Relaxed structures from a DFT study of interstitial B in MoS2 (R3m)

They can include metastable forms and reference structures, such as a clean host or a free molecule. Learned potentials proposed many of the starting structures, and made any amorphous part.

A periodic cell (BMo16S32, charge +2, atomic moments summing to 0.8 μB), relaxed in r2SCAN+rVV10:
49
Lattice="6.3508 -3.6667 -6.1949 0 7.3333 -6.1949 6.3508 3.6667 6.1949" pbc="T T T"
S 6.359 3.644 -7.72
S 1.609 6.396 -7.74
S 4.784 6.38 -7.71
S 7.935 6.386 -7.717
Mo 4.778 -0.953 -6.186
Mo 3.2 1.801 -6.185
Mo 6.362 1.793 -6.2
Mo 4.749 4.534 -6.161
Mo 7.974 4.539 -6.168
Mo 1.609 4.556 -6.182
Mo 0.011 7.304 -6.185
Mo 3.185 7.298 -6.183
Mo 6.361 7.331 -6.155
Mo 9.538 7.299 -6.189
S 6.363 -1.867 -4.63
S 4.784 0.878 -4.631
S 7.948 0.88 -4.635
S 3.166 3.616 -4.617
S 9.556 3.623 -4.629
B 6.353 5.466 -4.609
S 1.593 6.386 -4.627
S 11.129 6.386 -4.631
S 6.377 3.621 -4.459
S 4.754 6.383 -4.438
S 7.96 6.383 -4.448
S 1.587 4.546 -1.559
S 11.134 4.547 -1.556
S 3.19 7.303 -1.558
S 3.183 1.785 -1.547
S 6.362 1.796 -1.546
S 9.542 1.789 -1.549
S 4.771 4.544 -1.543
S 7.956 4.543 -1.54
S 6.365 7.307 -1.541
S 9.541 7.301 -1.546
S 4.767 10.066 -1.549
Mo 1.596 2.715 0.007
Mo 4.772 2.704 0.01
Mo 7.952 2.703 0.011
Mo 3.175 5.47 0.001
Mo 6.362 5.467 0.005
Mo 4.768 8.226 0.006
S 3.176 1.802 1.565
S 6.362 1.829 1.581
S 9.548 1.798 1.565
S 7.953 4.548 1.558
S 4.767 4.551 1.555
S 6.36 7.307 1.558
S 6.362 5.465 4.643

A periodic cell (BMo16S32, charge +2, atomic moments summing to 0.8 μB), relaxed in r2SCAN+rVV10:
49
Lattice="6.3508 -3.6667 -6.1949 0 7.3333 -6.1949 6.3508 3.6667 6.1949" pbc="T T T"
Mo 6.343 3.667 -12.341
S 6.336 -1.842 -7.711
S 7.923 0.914 -7.706
S 3.164 3.668 -7.704
S 6.333 3.666 -7.705
S 9.51 3.666 -7.691
S 7.946 6.398 -7.709
S 11.101 6.414 -7.694
Mo 4.747 -0.921 -6.168
Mo 3.16 1.83 -6.166
Mo 6.335 1.829 -6.165
Mo 3.135 7.315 -6.16
Mo 6.366 7.313 -6.161
Mo 7.92 -0.921 -6.148
Mo 9.511 1.823 -6.145
Mo 1.582 4.582 -6.14
Mo 4.75 4.57 -6.134
Mo 7.915 4.583 -6.142
Mo 11.099 4.582 -6.135
Mo 9.506 7.336 -6.149
S 6.337 -1.823 -4.599
S 4.747 0.912 -4.627
S 7.914 0.905 -4.595
S 3.169 3.653 -4.587
S 6.329 3.654 -4.588
S 9.507 3.661 -4.586
S 1.572 6.413 -4.581
S 4.753 6.419 -4.607
S 7.928 6.415 -4.583
S 11.099 6.421 -4.589
S 4.749 -0.935 -1.673
S 3.143 1.841 -1.673
S 6.34 1.841 -1.681
B 4.742 0.908 -1.507
S 9.511 1.826 -1.519
S 4.745 4.612 -1.52
S 7.923 4.583 -1.514
S 11.099 4.579 -1.53
S 6.338 7.333 -1.495
S 7.907 10.065 -1.511
Mo 7.925 2.746 0.041
Mo 4.744 2.78 0.023
Mo 6.335 5.488 0.049
S 3.168 1.833 1.583
S 6.327 1.83 1.577
S 9.505 1.846 1.593
S 4.748 4.582 1.607
S 7.932 4.568 1.597
S 6.34 7.326 1.609

A periodic cell (BMo16S32, charge +3), relaxed in HSE06:
49
Lattice="6.3508 -3.6667 -6.1949 0 7.3333 -6.1949 6.3508 3.6667 6.1949" pbc="T T T"
S 4.762 0.941 -7.726
S 7.941 0.917 -7.702
S 3.193 3.655 -7.734
S 6.331 3.654 -7.733
S 4.761 6.418 -7.705
Mo 3.179 1.835 -6.172
Mo 6.346 1.835 -6.171
Mo 4.762 4.573 -6.176
Mo 7.929 4.579 -6.217
Mo 3.21 7.327 -6.15
Mo 7.954 -0.885 -6.15
Mo 9.504 1.803 -6.147
Mo 6.314 7.326 -6.15
S 11.112 6.42 -4.842
S 6.335 -1.871 -4.701
S 9.549 3.704 -4.702
S 1.541 6.42 -4.702
S 7.983 6.421 -4.702
S 4.761 0.898 -4.649
S 7.901 0.935 -4.609
S 3.16 3.675 -4.648
S 6.363 3.675 -4.647
S 4.761 6.371 -4.614
S 1.677 -0.917 -1.565
S 7.845 -0.918 -1.564
S 0.043 1.917 -1.562
S 9.48 1.916 -1.563
S 3.124 7.256 -1.56
S 6.398 7.256 -1.561
S 3.193 1.844 -1.481
S 6.33 1.843 -1.48
S 4.761 4.563 -1.476
S 7.934 4.583 -1.509
Mo 9.489 0.02 -0.122
Mo 4.762 8.211 -0.122
Mo 4.763 2.749 0.03
Mo 7.922 2.781 0.044
Mo 11.113 2.756 -0.022
Mo 6.372 5.47 0.046
Mo 7.946 8.245 -0.023
S 9.541 1.796 1.493
S 6.326 7.371 1.492
S 7.974 4.602 1.585
S 3.178 1.831 1.681
S 6.349 1.829 1.685
S 4.764 4.584 1.684
B 4.766 2.746 2.452
S 4.761 2.751 4.473
Mo 6.386 3.687 6.074

A periodic cell (BMo16S32, charge +2, net moment 1 μB), relaxed in HSE06:
49
Lattice="6.3508 -3.6667 -6.1949 0 7.3333 -6.1949 6.3508 3.6667 6.1949" pbc="T T T"
S 6.364 -1.806 -7.728
S 4.762 0.92 -7.732
S 7.933 0.921 -7.729
S 9.51 3.642 -7.727
S 3.177 3.664 -7.733
S 6.347 3.663 -7.733
S 1.616 6.416 -7.728
S 4.761 6.41 -7.732
S 7.907 6.416 -7.729
Mo 4.763 -0.912 -6.193
Mo 7.942 -0.883 -6.18
Mo 3.181 1.834 -6.189
Mo 6.344 1.834 -6.189
Mo 9.498 1.81 -6.179
Mo 1.592 4.579 -6.194
Mo 4.762 4.575 -6.19
Mo 7.933 4.579 -6.194
Mo 3.21 7.319 -6.182
Mo 6.315 7.319 -6.183
S 6.35 -1.834 -4.664
S 4.762 0.915 -4.652
S 3.176 3.666 -4.653
S 6.349 3.666 -4.653
S 9.525 3.668 -4.665
S 1.587 6.417 -4.666
S 7.938 6.417 -4.667
S 11.113 6.418 -4.689
S 7.906 0.932 -4.635
S 4.762 6.381 -4.636
S 11.112 -0.913 -1.548
S 3.162 1.828 -1.539
S 6.361 1.828 -1.541
S 9.511 1.861 -1.534
S 4.761 4.597 -1.537
S 7.941 4.588 -1.535
S 6.364 7.309 -1.532
Mo 4.763 2.747 -0.073
Mo 0.016 0.009 -0.015
Mo 9.51 0.009 -0.016
Mo 7.933 2.785 0.013
Mo 6.378 5.476 0.015
Mo 4.762 8.233 -0.016
S 9.525 1.832 1.53
S 6.35 7.335 1.53
S 3.186 1.837 1.631
S 6.34 1.836 1.628
S 4.762 4.572 1.634
S 7.969 4.598 1.559
B 4.761 2.75 2.188

A periodic cell (BMo16S32, charge +1), relaxed in HSE06:
49
Lattice="6.3508 -3.6667 -6.1949 0 7.3333 -6.1949 6.3508 3.6667 6.1949" pbc="T T T"
B 7.939 4.584 -8.203
S 6.355 3.667 -7.827
S 6.355 -1.835 -7.728
S 4.778 0.92 -7.721
S 3.185 3.673 -7.726
S 1.588 6.417 -7.731
Mo 3.189 1.839 -6.196
Mo 6.387 1.815 -6.182
Mo 9.494 1.814 -6.181
Mo 4.765 4.619 -6.187
Mo 11.115 4.619 -6.186
Mo 0.008 7.333 -6.191
Mo 3.17 7.333 -6.191
Mo 6.322 7.31 -6.187
Mo 9.558 7.309 -6.187
Mo 7.94 4.581 -6.078
S 6.346 -1.833 -4.656
S 4.775 0.913 -4.657
S 3.181 3.675 -4.659
S 1.588 6.409 -4.657
S 7.94 0.905 -4.642
S 6.329 3.655 -4.621
S 9.55 3.655 -4.62
S 4.757 6.42 -4.648
S 7.939 6.439 -4.624
S 11.123 6.42 -4.647
S 7.939 -0.923 -1.637
S 3.172 7.334 -1.629
S 4.735 -0.901 -1.543
S 3.173 1.832 -1.533
S 6.349 1.82 -1.528
S 9.53 1.82 -1.527
S 1.589 4.553 -1.541
S 4.75 4.588 -1.525
S 7.939 4.583 -1.527
S 6.343 7.34 -1.53
Mo 1.59 2.743 0.006
Mo 4.766 2.747 -0.002
Mo 7.94 2.737 -0.002
Mo 11.115 2.747 -0.002
Mo 6.34 5.505 0
Mo 7.94 8.247 -0.002
S 3.184 1.835 1.539
S 6.348 1.823 1.535
S 9.532 1.823 1.535
S 4.755 4.579 1.538
S 7.94 4.585 1.528
S 6.348 7.341 1.537
S 4.792 2.764 4.652

A periodic cell (BMo16S32, net moment 1 μB), relaxed in HSE06:
49
Lattice="6.3508 -3.6667 -6.1949 0 7.3333 -6.1949 6.3508 3.6667 6.1949" pbc="T T T"
S 6.35 2.792 -8.653
S 3.226 3.66 -7.72
S 9.477 3.661 -7.719
S 4.8 6.372 -7.734
S 7.903 6.372 -7.734
B 6.353 3.916 -7.401
Mo 6.352 1.812 -6.292
Mo 6.352 7.326 -6.188
Mo 4.75 4.608 -6.119
Mo 7.953 4.608 -6.119
S 6.352 -1.873 -4.684
S 4.782 0.899 -4.71
S 7.922 0.9 -4.71
S 6.352 3.616 -4.654
S 1.633 6.408 -4.745
S 11.071 6.408 -4.745
S 3.146 3.629 -4.648
S 9.558 3.629 -4.648
S 4.76 6.454 -4.631
S 7.944 6.455 -4.631
S 3.195 1.819 -1.569
S 9.508 1.818 -1.569
S 4.774 4.575 -1.558
S 7.928 4.575 -1.558
S 6.352 7.317 -1.564
S 4.747 10.058 -1.575
S 7.956 10.058 -1.576
S 6.351 1.812 -1.547
S 1.663 4.504 -1.549
S 11.039 4.504 -1.549
Mo 3.204 -0.008 -0.045
Mo 9.5 -0.008 -0.045
Mo 1.595 2.707 -0.022
Mo 4.769 2.743 -0.02
Mo 7.936 2.742 -0.02
Mo 11.109 2.706 -0.023
Mo 3.191 5.476 -0.016
Mo 6.352 5.489 -0.019
Mo 9.513 5.476 -0.016
Mo 4.759 8.224 -0.029
Mo 7.946 8.224 -0.029
S 3.186 1.815 1.511
S 6.352 1.839 1.524
S 9.518 1.815 1.511
S 4.77 4.568 1.523
S 7.933 4.568 1.523
S 6.352 7.325 1.512
S 6.352 5.472 4.623
Mo 6.352 3.642 6.147

A periodic cell (BMo16S32, charge -1), relaxed in HSE06:
49
Lattice="6.3508 -3.6667 -6.1949 0 7.3333 -6.1949 6.3508 3.6667 6.1949" pbc="T T T"
S 6.343 2.821 -8.631
S 3.26 3.658 -7.713
S 9.444 3.658 -7.715
S 4.803 6.354 -7.725
S 7.899 6.354 -7.726
B 6.351 3.921 -7.326
Mo 6.352 1.81 -6.269
Mo 6.352 7.333 -6.191
Mo 4.741 4.613 -6.08
Mo 7.963 4.612 -6.082
S 1.631 6.405 -4.766
S 11.073 6.404 -4.769
S 6.352 -1.884 -4.692
S 4.773 0.89 -4.699
S 7.932 0.891 -4.7
S 3.126 3.618 -4.64
S 6.352 3.616 -4.624
S 9.577 3.618 -4.642
S 4.759 6.484 -4.624
S 7.946 6.483 -4.625
S 3.193 1.821 -1.58
S 6.352 1.81 -1.557
S 9.51 1.822 -1.58
S 4.766 4.578 -1.568
S 7.937 4.579 -1.567
S 6.353 7.314 -1.579
S 4.741 10.054 -1.593
S 7.963 10.054 -1.592
S 1.642 4.509 -1.539
S 11.06 4.509 -1.538
Mo 3.204 -0.006 -0.054
Mo 9.5 -0.006 -0.055
Mo 1.606 2.707 -0.021
Mo 4.769 2.742 -0.033
Mo 7.936 2.742 -0.033
Mo 11.099 2.706 -0.021
Mo 3.188 5.471 -0.018
Mo 6.352 5.487 -0.034
Mo 9.517 5.471 -0.017
Mo 4.755 8.22 -0.045
Mo 7.95 8.221 -0.043
S 3.192 1.813 1.504
S 6.352 1.848 1.514
S 9.512 1.812 1.504
S 4.775 4.565 1.512
S 7.928 4.565 1.513
S 6.351 7.327 1.493
S 6.351 5.481 4.622
Mo 6.353 3.636 6.13

A periodic cell (BMo16S32, charge +3), relaxed in DD-RSH-CAM:
49
Lattice="6.3508 -3.6667 -6.1949 0 7.3333 -6.1949 6.3508 3.6667 6.1949" pbc="T T T"
S 4.762 0.941 -7.726
S 7.941 0.917 -7.702
S 3.193 3.655 -7.733
S 6.331 3.655 -7.732
S 4.761 6.418 -7.705
Mo 3.179 1.835 -6.172
Mo 6.346 1.835 -6.171
Mo 4.762 4.573 -6.176
Mo 7.929 4.579 -6.217
Mo 3.21 7.327 -6.15
Mo 7.954 -0.885 -6.15
Mo 9.504 1.803 -6.147
Mo 6.314 7.326 -6.15
S 11.112 6.42 -4.842
S 6.335 -1.871 -4.701
S 9.549 3.704 -4.702
S 1.541 6.42 -4.702
S 7.983 6.421 -4.702
S 4.761 0.898 -4.649
S 7.901 0.935 -4.609
S 3.16 3.675 -4.649
S 6.363 3.675 -4.648
S 4.761 6.371 -4.614
S 1.677 -0.917 -1.564
S 7.845 -0.918 -1.564
S 0.043 1.917 -1.562
S 9.48 1.916 -1.563
S 3.124 7.256 -1.56
S 6.398 7.256 -1.561
S 3.193 1.844 -1.48
S 6.33 1.843 -1.48
S 4.761 4.563 -1.476
S 7.934 4.583 -1.509
Mo 9.489 0.02 -0.122
Mo 4.762 8.21 -0.122
Mo 4.763 2.749 0.03
Mo 7.922 2.781 0.044
Mo 11.113 2.756 -0.022
Mo 6.372 5.469 0.046
Mo 7.946 8.245 -0.023
S 9.541 1.796 1.493
S 6.326 7.371 1.491
S 7.974 4.602 1.584
S 3.178 1.831 1.68
S 6.349 1.829 1.685
S 4.764 4.584 1.683
B 4.766 2.746 2.452
S 4.761 2.751 4.474
Mo 6.386 3.687 6.074

A periodic cell (BMo16S32, charge +2, net moment 1 μB), relaxed in DD-RSH-CAM:
49
Lattice="6.3508 -3.6667 -6.1949 0 7.3333 -6.1949 6.3508 3.6667 6.1949" pbc="T T T"
S 6.365 -1.804 -7.727
S 4.762 0.92 -7.731
S 7.934 0.921 -7.727
S 9.508 3.641 -7.726
S 3.177 3.663 -7.733
S 6.346 3.663 -7.733
S 1.618 6.416 -7.727
S 4.761 6.409 -7.733
S 7.905 6.416 -7.729
S 11.112 6.42 -7.736
Mo 4.762 -0.912 -6.192
Mo 7.948 -0.885 -6.18
Mo 3.182 1.834 -6.189
Mo 6.343 1.834 -6.188
Mo 9.502 1.807 -6.179
Mo 1.595 4.578 -6.193
Mo 4.763 4.574 -6.191
Mo 7.93 4.577 -6.193
Mo 3.211 7.324 -6.182
Mo 6.314 7.323 -6.183
S 6.351 -1.832 -4.664
S 4.762 0.915 -4.651
S 3.177 3.665 -4.652
S 6.347 3.666 -4.652
S 9.523 3.668 -4.665
S 1.588 6.417 -4.667
S 7.936 6.417 -4.668
S 11.113 6.419 -4.689
S 7.906 0.932 -4.635
S 4.763 6.381 -4.636
S 3.162 1.828 -1.543
S 6.361 1.828 -1.543
S 9.51 1.862 -1.534
S 4.761 4.598 -1.539
S 7.94 4.589 -1.534
S 6.365 7.308 -1.531
Mo 4.763 2.747 -0.074
Mo 0.017 0.01 -0.014
Mo 9.508 0.01 -0.016
Mo 7.929 2.783 0.013
Mo 6.374 5.474 0.016
Mo 4.762 8.23 -0.015
S 9.523 1.834 1.53
S 6.351 7.335 1.53
S 3.186 1.837 1.626
S 6.341 1.835 1.622
S 4.763 4.573 1.63
S 7.969 4.598 1.559
B 4.76 2.751 2.195

A periodic cell (BMo16S32, charge +1), relaxed in DD-RSH-CAM:
49
Lattice="6.3508 -3.6667 -6.1949 0 7.3333 -6.1949 6.3508 3.6667 6.1949" pbc="T T T"
B 7.935 4.583 -8.258
S 6.351 3.663 -7.827
S 6.36 -1.836 -7.725
S 4.777 0.921 -7.717
S 3.185 3.672 -7.724
S 1.589 6.417 -7.734
Mo 4.767 -0.922 -6.197
Mo 7.94 -0.927 -6.181
Mo 3.187 1.838 -6.191
Mo 6.386 1.821 -6.181
Mo 9.494 1.822 -6.181
Mo 1.59 4.583 -6.199
Mo 4.772 4.613 -6.187
Mo 11.108 4.613 -6.188
Mo 0.012 7.333 -6.188
Mo 3.168 7.333 -6.188
Mo 6.334 7.309 -6.188
Mo 9.546 7.309 -6.189
Mo 7.941 4.581 -6.086
S 4.775 0.914 -4.656
S 3.182 3.676 -4.658
S 1.59 6.407 -4.656
S 6.346 -1.835 -4.648
S 7.94 0.907 -4.64
S 6.335 3.657 -4.622
S 9.546 3.657 -4.622
S 4.762 6.419 -4.648
S 7.941 6.437 -4.626
S 11.118 6.42 -4.649
S 7.938 -0.92 -1.644
S 3.175 7.33 -1.629
S 4.739 -0.903 -1.54
S 3.168 1.83 -1.529
S 6.35 1.824 -1.526
S 9.528 1.824 -1.526
S 1.588 4.553 -1.54
S 4.75 4.587 -1.522
S 7.939 4.585 -1.525
S 6.344 7.339 -1.529
Mo 4.763 2.744 -0.001
Mo 7.94 2.743 0.003
Mo 6.342 5.505 0.004
S 3.183 1.83 1.549
S 6.349 1.824 1.536
S 9.53 1.824 1.535
S 4.753 4.581 1.539
S 7.94 4.588 1.534
S 6.347 7.344 1.536
S 4.788 2.764 4.653

A periodic cell (BMo16S32, net moment 1 μB), relaxed in DD-RSH-CAM:
49
Lattice="6.3508 -3.6667 -6.1949 0 7.3333 -6.1949 6.3508 3.6667 6.1949" pbc="T T T"
S 6.35 2.784 -8.663
S 3.227 3.662 -7.72
S 9.476 3.663 -7.72
S 4.801 6.37 -7.73
S 7.902 6.371 -7.73
B 6.353 3.91 -7.404
Mo 6.352 1.818 -6.291
Mo 6.352 7.325 -6.185
Mo 4.749 4.607 -6.117
Mo 7.955 4.607 -6.117
S 6.352 -1.872 -4.686
S 4.784 0.901 -4.713
S 7.919 0.902 -4.714
S 6.352 3.618 -4.653
S 1.632 6.408 -4.743
S 11.072 6.408 -4.744
S 3.146 3.628 -4.646
S 9.558 3.628 -4.647
S 4.759 6.453 -4.629
S 7.945 6.454 -4.629
S 3.195 1.818 -1.57
S 9.508 1.818 -1.57
S 1.662 4.507 -1.553
S 11.04 4.507 -1.553
S 4.773 4.576 -1.559
S 7.929 4.575 -1.559
S 6.352 7.317 -1.564
S 4.746 10.057 -1.573
S 7.957 10.057 -1.573
S 6.351 1.81 -1.545
Mo 3.205 -0.007 -0.043
Mo 9.499 -0.007 -0.043
Mo 1.595 2.707 -0.024
Mo 4.768 2.743 -0.021
Mo 7.936 2.743 -0.021
Mo 11.109 2.707 -0.024
Mo 3.19 5.48 -0.018
Mo 6.352 5.487 -0.021
Mo 9.515 5.479 -0.018
Mo 4.76 8.223 -0.027
Mo 7.945 8.223 -0.027
S 3.185 1.818 1.511
S 6.352 1.841 1.525
S 9.519 1.817 1.511
S 4.769 4.569 1.522
S 7.934 4.568 1.522
S 6.352 7.321 1.513
S 6.352 5.471 4.622
Mo 6.353 3.641 6.148

A periodic cell (BMo16S32, charge -1), relaxed in DD-RSH-CAM:
49
Lattice="6.3508 -3.6667 -6.1949 0 7.3333 -6.1949 6.3508 3.6667 6.1949" pbc="T T T"
S 6.343 2.819 -8.632
S 3.26 3.658 -7.712
S 9.443 3.658 -7.715
S 4.803 6.353 -7.724
S 7.899 6.354 -7.725
B 6.351 3.921 -7.326
Mo 6.352 1.809 -6.269
Mo 6.352 7.334 -6.191
Mo 4.74 4.613 -6.078
Mo 7.964 4.612 -6.081
S 1.63 6.406 -4.766
S 11.074 6.404 -4.769
S 6.352 -1.884 -4.692
S 4.773 0.891 -4.699
S 7.932 0.891 -4.7
S 3.126 3.617 -4.64
S 6.352 3.616 -4.625
S 9.577 3.617 -4.642
S 4.759 6.484 -4.624
S 7.946 6.483 -4.625
S 3.193 1.821 -1.58
S 6.351 1.81 -1.556
S 9.51 1.821 -1.581
S 4.766 4.579 -1.568
S 7.937 4.579 -1.567
S 6.352 7.314 -1.578
S 4.74 10.054 -1.593
S 7.963 10.054 -1.592
S 1.642 4.509 -1.539
S 11.06 4.509 -1.539
Mo 3.204 -0.006 -0.053
Mo 9.5 -0.006 -0.054
Mo 1.607 2.707 -0.021
Mo 4.768 2.742 -0.034
Mo 7.936 2.742 -0.033
Mo 11.098 2.706 -0.021
Mo 3.188 5.472 -0.018
Mo 6.352 5.487 -0.034
Mo 9.517 5.472 -0.017
Mo 4.754 8.22 -0.045
Mo 7.95 8.22 -0.043
S 3.193 1.813 1.504
S 6.352 1.848 1.514
S 9.511 1.812 1.504
S 4.775 4.565 1.511
S 7.928 4.565 1.512
S 6.352 7.326 1.492
S 6.351 5.481 4.623
Mo 6.353 3.637 6.129

A periodic cell (BMo16S32, charge +2, atomic moments summing to 0.8 μB), relaxed in r2SCAN+rVV10:
49
Lattice="6.3508 -3.6667 -6.1949 0 7.3333 -6.1949 6.3508 3.6667 6.1949" pbc="T T T"
B 6.353 3.669 -10.196
S 6.349 3.672 -7.751
Mo 6.351 1.818 -6.206
Mo 4.748 4.594 -6.204
Mo 7.955 4.594 -6.205
S 6.351 3.669 -4.664
S 4.762 0.917 -4.646
S 7.94 0.918 -4.646
S 3.174 3.668 -4.646
S 9.528 3.669 -4.647
S 4.762 6.419 -4.643
S 7.941 6.419 -4.644
S 6.351 -1.843 -4.542
S 1.579 6.421 -4.541
S 11.123 6.422 -4.545
S 1.6 -0.921 -1.563
S 4.749 -0.89 -1.552
S 7.949 -0.891 -1.553
S 0 1.848 -1.562
S 3.179 1.839 -1.554
S 6.35 1.837 -1.556
S 9.522 1.839 -1.555
S 1.601 4.564 -1.55
S 4.765 4.582 -1.557
S 7.935 4.583 -1.557
S 11.1 4.564 -1.551
S 3.202 7.335 -1.551
S 6.351 7.328 -1.556
S 9.498 7.336 -1.551
Mo 3.169 0.034 0.011
Mo 6.351 0.005 0.002
Mo 9.533 0.032 0.009
Mo 1.612 2.727 0.011
Mo 11.091 2.728 0.01
Mo 4.77 2.752 0.006
Mo 7.933 2.752 0.005
Mo 3.183 5.496 0.002
Mo 6.352 5.493 0.005
Mo 9.521 5.497 0.002
Mo 4.798 8.242 0.01
Mo 7.904 8.241 0.011
S 3.203 1.849 1.576
S 6.352 1.833 1.562
S 9.499 1.848 1.573
S 4.765 4.583 1.562
S 7.937 4.583 1.561
S 6.35 7.302 1.577
S 4.752 2.747 4.631
Mo 6.352 3.665 6.114

A periodic cell (BMo16S32, atomic moments summing to 0.8 μB), relaxed in r2SCAN+rVV10:
49
Lattice="6.3508 -3.6667 -6.1949 0 7.3333 -6.1949 6.3508 3.6667 6.1949" pbc="T T T"
S 3.195 3.68 -7.759
S 6.376 3.721 -7.752
S 9.507 3.713 -7.74
B 7.725 6.291 -7.401
Mo 4.797 -0.891 -6.216
Mo 6.342 1.857 -6.243
Mo 4.774 4.588 -6.188
Mo 7.929 4.557 -6.116
Mo 6.322 7.335 -6.119
S 6.387 -1.812 -4.665
S 4.773 0.931 -4.665
S 7.923 0.96 -4.736
S 3.171 3.664 -4.655
S 1.609 6.42 -4.666
S 11.121 6.441 -4.686
S 6.322 3.64 -4.615
S 9.575 3.656 -4.625
S 4.73 6.401 -4.613
S 7.978 6.439 -4.627
S 8.696 -0.478 -2.477
S 4.824 -0.921 -1.558
S 0.024 1.845 -1.589
S 3.206 1.829 -1.601
S 9.559 1.935 -1.565
S 1.602 4.612 -1.6
S 4.777 4.591 -1.583
S 7.941 4.595 -1.575
S 11.117 4.607 -1.59
S 6.361 7.33 -1.572
S 4.864 10.062 -1.56
S 6.383 1.795 -1.548
Mo 9.539 0.007 -0.085
Mo 1.612 2.76 -0.055
Mo 0.044 0.016 -0.016
Mo 3.197 -0.023 -0.047
Mo 4.791 2.753 -0.035
Mo 7.952 2.766 -0.016
Mo 3.196 5.517 -0.033
Mo 6.361 5.502 -0.018
Mo 9.532 5.507 -0.022
Mo 4.783 8.25 -0.013
Mo 7.949 8.25 -0.021
S 3.209 1.796 1.459
S 9.551 1.83 1.51
S 4.77 4.585 1.53
S 7.949 4.595 1.54
S 6.368 7.334 1.54
S 6.369 1.877 1.568
S 7.96 2.743 4.606
